Relaxed structures: Ta3As2P

Films of Ta3As2P with (010) faces were cut to different thicknesses. Each has the bulk's composition, and bare surfaces. Indices refer to the conventional cell of the ordered crystal (Imm2). On the tetragonal axes of the simpler crystal in which P and As aren't told apart, (010) is of the type {100}. The in-plane lattice was held at the bulk's, and all atoms relaxed.

The (010) surface of Ta3As2P (Imm2), 5.1 Å film, relaxed in PBEsol (GPAW):
12
Lattice="11.5004 0 0 0 3.4021 0 0 0 16.5419" pbc="T T F"
As 10.461 0 6.377
Ta 8.447 1.701 6.493
Ta 6.137 0 6.606
P 1.77 1.701 6.695
Ta 2.714 0 8.271
As 7.931 0 8.271
As 4.897 1.701 8.271
Ta 11.382 1.701 8.271
P 1.77 1.701 9.847
Ta 6.137 0 9.936
Ta 8.447 1.701 10.049
As 10.461 0 10.165

The (010) surface of Ta3As2P (Imm2), 10.2 Å film, relaxed in PBEsol (GPAW):
24
Lattice="11.5004 0 0 0 3.4021 0 0 0 21.617" pbc="T T F"
As 10.418 0 6.383
Ta 6.152 0 6.611
P 1.894 1.701 6.601
Ta 8.451 1.701 6.642
Ta 0.004 1.701 8.109
As 4.836 1.701 8.143
Ta 2.762 0 8.215
As 7.777 0 8.436
As 10.575 0 9.924
P 1.832 1.701 9.879
Ta 5.739 0 9.978
Ta 8.613 1.701 10.176
Ta 2.863 0 11.441
Ta 11.489 1.701 11.639
P 7.582 0 11.738
As 4.825 1.701 11.693
As 2.027 1.701 13.181
Ta 8.512 1.701 13.402
Ta 5.754 0 13.508
As 10.586 0 13.474
Ta 2.701 0 14.975
P 7.644 0 15.016
Ta 0.402 1.701 15.006
As 4.668 1.701 15.234

The (010) surface of Ta3As2P (Imm2), 15.2 Å film, relaxed in PBEsol (GPAW):
36
Lattice="11.5004 0 0 0 3.4021 0 0 0 26.692" pbc="T T F"
As 10.454 0 6.38
Ta 6.179 0 6.575
P 1.936 1.701 6.638
Ta 8.485 1.701 6.629
Ta 0.034 1.701 8.124
As 4.856 1.701 8.125
Ta 2.788 0 8.271
As 7.785 0 8.414
As 10.588 0 9.908
P 1.852 1.701 9.923
Ta 5.746 0 9.953
Ta 8.633 1.701 10.135
Ta 2.796 0 11.557
As 4.754 1.701 11.629
Ta 11.494 1.701 11.629
P 7.607 0 11.689
Ta 5.728 0 13.346
As 10.505 0 13.346
As 1.922 1.701 13.346
Ta 8.531 1.701 13.346
P 7.607 0 15.003
Ta 2.796 0 15.135
As 4.754 1.701 15.063
Ta 11.494 1.701 15.063
Ta 8.633 1.701 16.557
Ta 5.746 0 16.739
As 10.588 0 16.784
P 1.852 1.701 16.769
As 7.785 0 18.278
Ta 2.788 0 18.421
Ta 0.034 1.701 18.568
As 4.856 1.701 18.567
Ta 6.179 0 20.117
P 1.936 1.701 20.054
Ta 8.485 1.701 20.063
As 10.454 0 20.312
